Relaxed structures: ZnTiO3

In ZnTiO3, every Ti atom was replaced by V or Ge. Each began in the structure of ZnTiO3, and the atoms and the lattice relaxed within its symmetry.

ZnTiO3 (R-3), relaxed in r2SCAN (VASP):
{"group": "R-3", "cell": {"a": 5.083, "c": 28.06}, "sites": [["O", "18f", 0.0073, 0.6471, 0.29], ["O", "18f", 0.0223, 0.3779, 0.5394], ["Ti", "6c", 0, 0, 0.0694], ["Ti", "6c", 0, 0, 0.178], ["Zn", "6c", 0, 0, 0.3224], ["Zn", "6c", 0, 0, 0.4253]]}

ZnTiO3 (R-3), relaxed in PBEsol (Quantum ESPRESSO):
{"group": "R-3", "cell": {"a": 5.064, "c": 27.955}, "sites": [["O", "18f", 0.0072, 0.6469, 0.2901], ["O", "18f", 0.0221, 0.3785, 0.5395], ["Ti", "6c", 0, 0, 0.0695], ["Ti", "6c", 0, 0, 0.178], ["Zn", "6c", 0, 0, 0.3224], ["Zn", "6c", 0, 0, 0.4254]]}

ZnVO3 (R-3), spin-polarized, relaxed in PBEsol (Quantum ESPRESSO):
{"group": "R-3", "cell": {"a": 5.001, "c": 27.532}, "sites": [["O", "18f", 0.002, 0.6399, 0.2102], ["O", "18f", 0.0209, 0.7102, 0.3738], ["V", "6c", 0, 0, 0.326], ["V", "6c", 0, 0, 0.4282], ["Zn", "6c", 0, 0, 0.0712], ["Zn", "6c", 0, 0, 0.1779]]}

ZnGeO3 (R-3), relaxed in r2SCAN (VASP):
{"group": "R-3", "cell": {"a": 5.026, "c": 27.579}, "sites": [["Ge", "6c", 0, 0, 0.3254], ["Ge", "6c", 0, 0, 0.433], ["O", "18f", 0.0089, 0.3616, 0.7886], ["O", "18f", 0.0251, 0.7173, 0.3716], ["Zn", "6c", 0, 0, 0.0728], ["Zn", "6c", 0, 0, 0.1781]]}

ZnGeO3 (R-3), relaxed in PBEsol (Quantum ESPRESSO):
{"group": "R-3", "cell": {"a": 5.029, "c": 27.542}, "sites": [["Ge", "6c", 0, 0, 0.3254], ["Ge", "6c", 0, 0, 0.4332], ["O", "18f", 0.0106, 0.3624, 0.7887], ["O", "18f", 0.024, 0.7166, 0.3718], ["Zn", "6c", 0, 0, 0.0728], ["Zn", "6c", 0, 0, 0.1783]]}
